Relaxed structures: SnSe2

A uniaxial stress strained SnSe2 along [11-20]. Positive strain is tensile. The atoms and the rest of the lattice relaxed, so that the only stress is the imposed one.

SnSe2 (P-3m1), +0.5% uniaxial strain along [11-20], relaxed in PBE+D3(BJ) (VASP):
{"group": "C2/m", "cell": {"a": 6.647, "b": 3.861, "c": 5.995, "beta": 90.06}, "sites": [["Se", "4i", 0.1667, 0.5, 0.2655], ["Sn", "2a", 0, 0, 0]]}

SnSe2 (P-3m1), +1% uniaxial strain along [11-20], relaxed in PBE+D3(BJ) (VASP):
{"group": "C2/m", "cell": {"a": 6.637, "b": 3.88, "c": 5.989, "beta": 90.11}, "sites": [["Se", "4i", 0.1666, 0.5, 0.2653], ["Sn", "2a", 0, 0, 0]]}

SnSe2 (P-3m1), +1.5% uniaxial strain along [11-20], other dimensions held, relaxed in PBE+D3(BJ) (VASP):
{"group": "C2/m", "cell": {"a": 6.654, "b": 3.899, "c": 6.009, "beta": 90.0}, "sites": [["Se", "4i", 0.1663, 0.5, 0.736], ["Sn", "2a", 0, 0, 0]]}
